Relaxed structures: MgCd2Se3

In MgCd2Se3, one Mg atom in 4 was replaced by Cu, In or Sb. All runs used one cell of 24 atoms, in which the atoms and the lattice relaxed.

MgCd2Se3 (P21), relaxed in r2SCAN:
{"group": "P2_1", "cell": {"a": 4.302, "b": 6.995, "c": 11.359, "beta": 100.91}, "sites": [["Cd", "2a", 0.2222, 0.0003, 0.4445], ["Cd", "2a", 0.445, 0.4979, 0.89], ["Mg", "2a", 0.1105, 0.5007, 0.2209], ["Se", "2a", 0.1106, 0.132, 0.2212], ["Se", "2a", 0.2194, 0.6206, 0.4388], ["Se", "2a", 0.4418, 0.1175, 0.8836]]}

MgCd2Se3 (P21), relaxed in PBEsol:
{"group": "P2_1", "cell": {"a": 4.279, "b": 6.951, "c": 11.281, "beta": 100.93}, "sites": [["Cd", "2a", 0.2222, 0.0001, 0.4445], ["Cd", "2a", 0.4448, 0.4981, 0.8897], ["Mg", "2a", 0.1105, 0.5009, 0.2209], ["Se", "2a", 0.1107, 0.13, 0.2213], ["Se", "2a", 0.2202, 0.6212, 0.4402], ["Se", "2a", 0.4423, 0.1187, 0.8848]]}

Cu substituting for Mg in MgCd2Se3 (P21), 1 in 4, spin-polarized, relaxed in r2SCAN:
24
Lattice="-4.3043 -0.0587 6.9659 -4.3037 0.0597 -6.9656 -2.1503 -10.9784 0.0941" pbc="T T T"
Se -4.29 -2.345 -4.355
Se -6.453 -6.111 -4.343
Cd -4.28 -4.866 -3.487
Mg -6.455 -8.494 -3.411
Cd -6.479 -1.121 -3.439
Se -6.454 -8.582 -0.854
Se -8.606 -4.841 -0.816
Se -4.304 -4.846 -0.831
Se -6.455 -1.284 -0.786
Se -2.153 -1.276 -0.778
Cd -2.153 -6.167 -0.039
Mg -8.61 -2.421 0.033
Mg -4.302 -2.43 0.023
Cd -8.609 -9.74 0.147
Cd -6.453 -6.112 0.055
Cd -4.299 -9.732 0.156
Se -4.319 -2.45 2.599
Se -6.458 -6.324 2.697
Se -8.529 -9.602 2.802
Se -4.381 -9.618 2.811
Cd -4.326 -4.952 3.496
Cd -6.433 -1.147 3.537
Cu -6.453 -8.587 3.568
Se -6.455 -8.71 6.001

Cu substituting for Mg in MgCd2Se3 (P21), 1 in 4, spin-polarized, relaxed in PBEsol:
24
Lattice="-4.2414 -0.0017 6.9223 -4.2425 0.0167 -6.923 -2.1015 -10.9611 0.0146" pbc="T T T"
Se -6.356 -6.121 -4.34
Se -4.224 -2.39 -4.341
Mg -6.349 -8.531 -3.474
Cd -4.208 -4.884 -3.471
Cd -6.378 -1.145 -3.458
Se -6.341 -8.544 -0.91
Se -8.46 -4.828 -0.829
Se -4.245 -4.833 -0.841
Se -6.361 -1.236 -0.824
Se -2.114 -1.241 -0.817
Cd -2.116 -6.145 -0.048
Mg -8.481 -2.403 0.006
Mg -4.24 -2.411 -0.004
Cd -8.484 -9.71 0.059
Cd -4.205 -9.716 0.071
Cd -6.351 -6.117 0.062
Se -4.253 -2.443 2.568
Se -8.352 -9.584 2.683
Se -4.343 -9.613 2.693
Se -6.362 -6.288 2.686
Cu -6.343 -8.544 3.491
Cd -4.261 -4.919 3.467
Cd -6.336 -1.12 3.473
Se -6.343 -8.576 5.893

In substituting for Mg in MgCd2Se3 (P21), 1 in 4, relaxed in r2SCAN:
24
Lattice="-4.3297 0.0038 7.0555 -4.3339 -0.0033 -7.0581 -2.1652 -11.24 -0.0063" pbc="T T T"
Se -4.339 -2.51 -4.484
Se -6.501 -6.3 -4.338
Mg -6.506 -8.741 -3.51
Cd -4.344 -4.977 -3.517
Cd -6.477 -1.273 -3.512
Se -6.499 -8.756 -0.917
Se -8.673 -4.925 -0.865
Se -4.314 -4.93 -0.852
Se -6.492 -1.325 -0.844
Se -2.166 -1.327 -0.842
Cd -6.497 -6.225 -0.056
Cd -8.662 -10.037 -0.012
Cd -4.333 -10.036 -0.017
Mg -8.659 -2.485 -0.014
Mg -4.331 -2.489 -0.007
Cd -2.159 -6.197 0.057
Se -6.486 -6.184 2.618
Se -4.322 -2.454 2.584
Se -8.772 -10.013 2.661
Se -4.244 -9.989 2.657
In -6.511 -8.749 3.501
Cd -4.312 -4.94 3.529
Cd -6.516 -1.297 3.546
Se -6.493 -8.714 6.221

In substituting for Mg in MgCd2Se3 (P21), 1 in 4, relaxed in PBEsol:
24
Lattice="-4.3083 0.0054 6.9976 -4.31 0.0011 -6.9987 -2.1461 -11.1601 -0.0037" pbc="T T T"
Se -4.306 -2.473 -4.426
Se -6.466 -6.232 -4.321
Mg -6.462 -8.667 -3.489
Cd -4.329 -4.929 -3.488
Cd -6.445 -1.26 -3.485
Se -6.457 -8.689 -0.9
Se -8.619 -4.904 -0.857
Se -4.296 -4.915 -0.847
Se -6.456 -1.304 -0.842
Se -2.153 -1.309 -0.836
Cd -8.597 -9.962 -0.016
Cd -4.317 -9.965 -0.019
Cd -6.462 -6.184 -0.045
Cd -2.145 -6.157 0.036
Mg -8.611 -2.465 -0.012
Mg -4.309 -2.476 -0.008
Se -8.688 -9.927 2.641
Se -4.24 -9.915 2.637
Se -6.461 -6.134 2.612
Se -4.3 -2.442 2.58
In -6.465 -8.67 3.487
Cd -4.286 -4.912 3.503
Cd -6.468 -1.275 3.521
Se -6.454 -8.669 6.182

Sb substituting for Mg in MgCd2Se3 (P21), 1 in 4, spin-polarized, relaxed in r2SCAN:
24
Lattice="-4.345 0.0349 7.0527 -4.3442 -0.0456 -7.0522 -2.1862 -11.2416 -0.064" pbc="T T T"
Se -4.344 -2.602 -4.518
Se -6.528 -6.23 -4.361
Mg -6.548 -8.653 -3.56
Cd -4.257 -5.078 -3.553
Cd -6.465 -1.36 -3.538
Se -6.534 -8.677 -0.968
Se -8.668 -4.875 -0.904
Se -4.371 -4.874 -0.883
Se -6.514 -1.271 -0.873
Se -2.182 -1.282 -0.873
Se -2.193 -8.574 -0.772
Cd -8.695 -9.98 -0.129
Cd -4.374 -9.987 -0.133
Mg -8.684 -2.446 -0.05
Cd -2.167 -6.006 0.043
Mg -4.355 -2.442 -0.032
Cd -6.524 -6.159 0.056
Se -8.989 -10.054 2.517
Se -4.091 -10.06 2.514
Se -4.348 -2.416 2.559
Se -6.485 -6.348 2.675
Cd -4.421 -4.932 3.469
Cd -6.575 -1.307 3.51
Sb -6.537 -9.44 3.683

Sb substituting for Mg in MgCd2Se3 (P21), 1 in 4, spin-polarized, relaxed in PBEsol:
24
Lattice="-4.3168 0.0523 7.0052 -4.3193 -0.0697 -7.0067 -2.1815 -11.1366 -0.0977" pbc="T T T"
Se -4.315 -2.595 -4.468
Se -6.488 -6.162 -4.344
Mg -6.518 -8.576 -3.545
Cd -4.232 -5.052 -3.516
Cd -6.438 -1.357 -3.53
Se -6.501 -8.61 -0.963
Se -8.609 -4.864 -0.893
Se -4.356 -4.858 -0.874
Se -6.482 -1.261 -0.891
Se -2.167 -1.272 -0.88
Se -2.189 -8.48 -0.845
Cd -8.673 -9.893 -0.195
Cd -4.331 -9.897 -0.194
Cd -2.158 -5.957 0.039
Mg -8.629 -2.435 -0.047
Mg -4.333 -2.423 -0.037
Cd -6.485 -6.135 0.06
Se -8.956 -9.952 2.436
Se -4.065 -9.954 2.439
Se -4.331 -2.393 2.552
Se -6.44 -6.331 2.679
Sb -6.508 -9.273 3.547
Cd -4.39 -4.881 3.463
Cd -6.533 -1.274 3.483
